Relaxed structures: AlAsO4

In AlAsO4, a fraction x of the As atoms was replaced by P. Every composition used one cell of 24 atoms with 4 of these sites, and the atoms and the lattice relaxed.

Al4As3PO16 (I-4), relaxed in PBE (Quantum ESPRESSO):
{"group": "I-4", "cell": {"a": 7.267, "c": 15.209}, "sites": [["Al", "8g", 0.2414, 0.2527, 0.1274], ["As", "2a", 0, 0, 0], ["As", "2b", 0, 0, 0.5], ["As", "2d", 0, 0.5, 0.75], ["O", "8g", 0.0491, 0.1895, 0.0629], ["O", "8g", 0.0564, 0.6892, 0.812], ["O", "8g", 0.0629, 0.6641, 0.3072], ["O", "8g", 0.0649, 0.1825, 0.5643], ["P", "2c", 0, 0.5, 0.25]]}

Al2AsPO8 (I-4), relaxed in PBE (Quantum ESPRESSO):
{"group": "I-4", "cell": {"a": 7.24, "c": 15.097}, "sites": [["Al", "8g", 0.2387, 0.7438, 0.3752], ["As", "2a", 0, 0, 0], ["As", "2d", 0, 0.5, 0.75], ["O", "8g", 0.0489, 0.1915, 0.0626], ["O", "8g", 0.0563, 0.667, 0.3076], ["O", "8g", 0.0657, 0.684, 0.8141], ["O", "8g", 0.0736, 0.1586, 0.5584], ["P", "2b", 0, 0, 0.5], ["P", "2c", 0, 0.5, 0.25]]}

Al4AsP3O16 (I-4), relaxed in PBE (Quantum ESPRESSO):
{"group": "I-4", "cell": {"a": 7.198, "c": 15.034}, "sites": [["Al", "8g", 0.2412, 0.2523, 0.1227], ["As", "2d", 0, 0.5, 0.75], ["O", "8g", 0.056, 0.1689, 0.0575], ["O", "8g", 0.0576, 0.6871, 0.8146], ["O", "8g", 0.0667, 0.6625, 0.3087], ["O", "8g", 0.0745, 0.16, 0.5583], ["P", "2a", 0, 0, 0], ["P", "2b", 0, 0, 0.5], ["P", "2c", 0, 0.5, 0.25]]}
